Relaxed structures: CaIn2TiO6

One point defect at a time was put into CaIn2TiO6: In-on-Ca antisite; Ti vacancy; Ca interstitial. The perfect cell has 40 atoms. Its lattice was held, and the atoms relaxed.

CaIn2TiO6 (R3), relaxed in PBEsol:
{"group": "R3", "cell": {"a": 5.441, "c": 14.487}, "sites": [["Ca", "3a", 0, 0, 0.9998], ["In", "3a", 0, 0, 0.2793], ["In", "3a", 0, 0, 0.7816], ["O", "9b", 0.0047, 0.363, 0.216], ["O", "9b", 0.0163, 0.733, 0.3929], ["Ti", "3a", 0, 0, 0.4892]]}

CaIn2TiO6 (R3), relaxed in r2SCAN+D3(BJ):
{"group": "R3", "cell": {"a": 5.435, "c": 14.464}, "sites": [["Ca", "3a", 0, 0, 0.0004], ["In", "3a", 0, 0, 0.2793], ["In", "3a", 0, 0, 0.7825], ["O", "9b", 0.0043, 0.3616, 0.2159], ["O", "9b", 0.0188, 0.734, 0.3926], ["Ti", "3a", 0, 0, 0.4887]]}

A neutral In-on-Ca antisite in CaIn2TiO6 (R3), 40-atom cell, relaxed in r2SCAN:
{"group": "R3", "cell": {"a": 10.897, "c": 14.526}, "sites": [["Ca", "9b", 0.0024, 0.5016, 0.9996], ["In", "3a", 0, 0, 0.2782], ["In", "3a", 0, 0, 0.7794], ["In", "3a", 0, 0, 0.9978], ["In", "9b", 0.0011, 0.4998, 0.2792], ["In", "9b", 0.0018, 0.5016, 0.7822], ["O", "9b", 0.0146, 0.8495, 0.8861], ["O", "9b", 0.0156, 0.3472, 0.8813], ["O", "9b", 0.0326, 0.1941, 0.7269], ["O", "9b", 0.0332, 0.6936, 0.7278], ["O", "9b", 0.144, 0.0122, 0.3922], ["O", "9b", 0.1534, 0.6688, 0.8832], ["O", "9b", 0.1641, 0.1522, 0.5495], ["O", "9b", 0.1658, 0.4777, 0.7226], ["Ti", "3a", 0, 0, 0.4881], ["Ti", "9b", 0.0014, 0.5023, 0.4899]]}

A neutral In-on-Ca antisite in CaIn2TiO6 (R3), 40-atom cell, relaxed in PBEsol:
{"group": "R3", "cell": {"a": 10.881, "c": 14.487}, "sites": [["Ca", "9b", 0.0022, 0.5015, 0.999], ["In", "3a", 0, 0, 0.2778], ["In", "3a", 0, 0, 0.7784], ["In", "3a", 0, 0, 0.9981], ["In", "9b", 0.0014, 0.4999, 0.2788], ["In", "9b", 0.0015, 0.5016, 0.7811], ["O", "9b", 0.0156, 0.85, 0.8864], ["O", "9b", 0.0168, 0.3481, 0.8815], ["O", "9b", 0.0319, 0.1949, 0.7272], ["O", "9b", 0.0326, 0.6946, 0.728], ["O", "9b", 0.1428, 0.0102, 0.3924], ["O", "9b", 0.1527, 0.6694, 0.8834], ["O", "9b", 0.1641, 0.1511, 0.5497], ["O", "9b", 0.1661, 0.4771, 0.7228], ["Ti", "3a", 0, 0, 0.4886], ["Ti", "9b", 0.0016, 0.5024, 0.4906]]}

A neutral In-on-Ca antisite in CaIn2TiO6 (R3), 40-atom cell, relaxed in r2SCAN+D3(BJ):
{"group": "R3", "cell": {"a": 10.871, "c": 14.464}, "sites": [["Ca", "9b", 0.0024, 0.5016, 0.9997], ["In", "3a", 0, 0, 0.2777], ["In", "3a", 0, 0, 0.7793], ["In", "3a", 0, 0, 0.9978], ["In", "9b", 0.0012, 0.4999, 0.279], ["In", "9b", 0.0018, 0.5016, 0.7822], ["O", "9b", 0.0145, 0.8498, 0.8862], ["O", "9b", 0.0154, 0.3472, 0.8816], ["O", "9b", 0.0323, 0.194, 0.7269], ["O", "9b", 0.0331, 0.6936, 0.7276], ["O", "9b", 0.1439, 0.0121, 0.3921], ["O", "9b", 0.1531, 0.6686, 0.8834], ["O", "9b", 0.1643, 0.1522, 0.5495], ["O", "9b", 0.1659, 0.4777, 0.7228], ["Ti", "3a", 0, 0, 0.488], ["Ti", "9b", 0.0013, 0.5021, 0.4899]]}

A neutral Ti vacancy in CaIn2TiO6 (R3), 40-atom cell, spin-polarized, relaxed in r2SCAN:
{"group": "R3", "cell": {"a": 10.897, "c": 14.526}, "sites": [["Ca", "3a", 0, 0, 0.0027], ["Ca", "9b", 0.004, 0.5078, 0.0051], ["In", "3a", 0, 0, 0.2701], ["In", "3a", 0, 0, 0.7822], ["In", "9b", 0.1637, 0.3387, 0.6155], ["In", "9b", 0.1676, 0.8302, 0.1201], ["O", "9b", 0.0146, 0.3477, 0.8832], ["O", "9b", 0.0163, 0.8489, 0.8837], ["O", "9b", 0.0302, 0.1905, 0.7271], ["O", "9b", 0.0401, 0.6941, 0.7279], ["O", "9b", 0.1525, 0.6774, 0.2196], ["O", "9b", 0.1532, 0.4675, 0.7276], ["O", "9b", 0.1536, 0.6698, 0.8811], ["O", "9b", 0.1545, 0.0281, 0.3735], ["Ti", "9b", 0.0027, 0.5013, 0.4896]]}

A neutral Ti vacancy in CaIn2TiO6 (R3), 40-atom cell, spin-polarized, relaxed in PBEsol:
{"group": "R3", "cell": {"a": 10.881, "c": 14.487}, "sites": [["Ca", "3a", 0, 0, 0.0031], ["Ca", "9b", 0.0014, 0.5065, 0.0035], ["In", "3a", 0, 0, 0.2723], ["In", "3a", 0, 0, 0.7821], ["In", "9b", 0.1651, 0.3378, 0.6139], ["In", "9b", 0.1681, 0.8289, 0.1198], ["O", "9b", 0.0001, 0.3194, 0.2164], ["O", "9b", 0.0184, 0.8512, 0.8845], ["O", "9b", 0.0308, 0.1911, 0.7271], ["O", "9b", 0.0404, 0.695, 0.7285], ["O", "9b", 0.1527, 0.6787, 0.2195], ["O", "9b", 0.1536, 0.467, 0.7278], ["O", "9b", 0.1542, 0.6711, 0.882], ["O", "9b", 0.156, 0.0253, 0.3727], ["Ti", "9b", 0.003, 0.5004, 0.4905]]}

A neutral Ti vacancy in CaIn2TiO6 (R3), 40-atom cell, spin-polarized, relaxed in r2SCAN+D3(BJ):
{"group": "R3", "cell": {"a": 10.871, "c": 14.464}, "sites": [["Ca", "3a", 0, 0, 0.0026], ["Ca", "9b", 0.0041, 0.5078, 0.0051], ["In", "3a", 0, 0, 0.2696], ["In", "3a", 0, 0, 0.782], ["In", "9b", 0.1636, 0.3385, 0.6152], ["In", "9b", 0.1679, 0.83, 0.12], ["O", "9b", 0.0149, 0.3482, 0.8836], ["O", "9b", 0.016, 0.8488, 0.8837], ["O", "9b", 0.0299, 0.1906, 0.7271], ["O", "9b", 0.0399, 0.694, 0.7276], ["O", "9b", 0.1528, 0.6692, 0.8813], ["O", "9b", 0.1533, 0.4676, 0.7277], ["O", "9b", 0.1538, 0.0277, 0.3736], ["O", "9b", 0.1541, 0.6773, 0.2195], ["Ti", "9b", 0.0025, 0.5012, 0.4897]]}

A neutral Ca interstitial in CaIn2TiO6 (R3), 40-atom cell, spin-polarized, relaxed in r2SCAN:
{"group": "R3", "cell": {"a": 10.897, "c": 14.526}, "sites": [["Ca", "3a", 0, 0, 0.0239], ["Ca", "3a", 0, 0, 0.6371], ["Ca", "9b", 0.0076, 0.5006, 0.999], ["In", "3a", 0, 0, 0.2661], ["In", "3a", 0, 0, 0.8198], ["In", "9b", 0.1595, 0.8258, 0.1153], ["In", "9b", 0.1672, 0.8267, 0.6117], ["O", "9b", 0.0022, 0.6352, 0.3936], ["O", "9b", 0.0039, 0.3433, 0.8807], ["O", "9b", 0.0229, 0.1749, 0.7326], ["O", "9b", 0.0287, 0.8539, 0.8998], ["O", "9b", 0.1478, 0.4586, 0.7262], ["O", "9b", 0.1526, 0.0256, 0.3782], ["O", "9b", 0.156, 0.6684, 0.8758], ["O", "9b", 0.1682, 0.161, 0.5445], ["Ti", "3a", 0, 0, 0.4598], ["Ti", "9b", 0.0021, 0.4938, 0.4874]]}

A neutral Ca interstitial in CaIn2TiO6 (R3), 40-atom cell, spin-polarized, relaxed in PBEsol:
{"group": "R3", "cell": {"a": 10.881, "c": 14.487}, "sites": [["Ca", "3a", 0, 0, 0.0228], ["Ca", "3a", 0, 0, 0.6386], ["Ca", "9b", 0.0078, 0.5009, 0.9983], ["In", "3a", 0, 0, 0.2614], ["In", "3a", 0, 0, 0.8206], ["In", "9b", 0.0002, 0.5085, 0.7809], ["In", "9b", 0.167, 0.8272, 0.6102], ["O", "9b", 0.0046, 0.6354, 0.3939], ["O", "9b", 0.0052, 0.3255, 0.2145], ["O", "9b", 0.0214, 0.1749, 0.7333], ["O", "9b", 0.0316, 0.855, 0.9006], ["O", "9b", 0.1497, 0.4595, 0.7269], ["O", "9b", 0.1505, 0.024, 0.3786], ["O", "9b", 0.1512, 0.6702, 0.878], ["O", "9b", 0.1652, 0.1566, 0.5435], ["Ti", "3a", 0, 0, 0.4583], ["Ti", "9b", 0.0036, 0.4943, 0.4877]]}

A neutral Ca interstitial in CaIn2TiO6 (R3), 40-atom cell, spin-polarized, relaxed in r2SCAN+D3(BJ):
{"group": "R3", "cell": {"a": 10.871, "c": 14.464}, "sites": [["Ca", "3a", 0, 0, 0.0246], ["Ca", "3a", 0, 0, 0.6372], ["Ca", "9b", 0.0077, 0.5005, 0.9989], ["In", "3a", 0, 0, 0.2658], ["In", "3a", 0, 0, 0.8202], ["In", "9b", 0.1592, 0.8255, 0.1148], ["In", "9b", 0.1671, 0.8267, 0.6115], ["O", "9b", 0.0031, 0.6356, 0.3937], ["O", "9b", 0.0035, 0.3434, 0.8807], ["O", "9b", 0.0224, 0.1746, 0.7329], ["O", "9b", 0.0294, 0.8543, 0.9007], ["O", "9b", 0.1477, 0.4584, 0.726], ["O", "9b", 0.1528, 0.0259, 0.3777], ["O", "9b", 0.1556, 0.6681, 0.8758], ["O", "9b", 0.1681, 0.161, 0.5442], ["Ti", "3a", 0, 0, 0.4598], ["Ti", "9b", 0.0023, 0.4936, 0.4876]]}
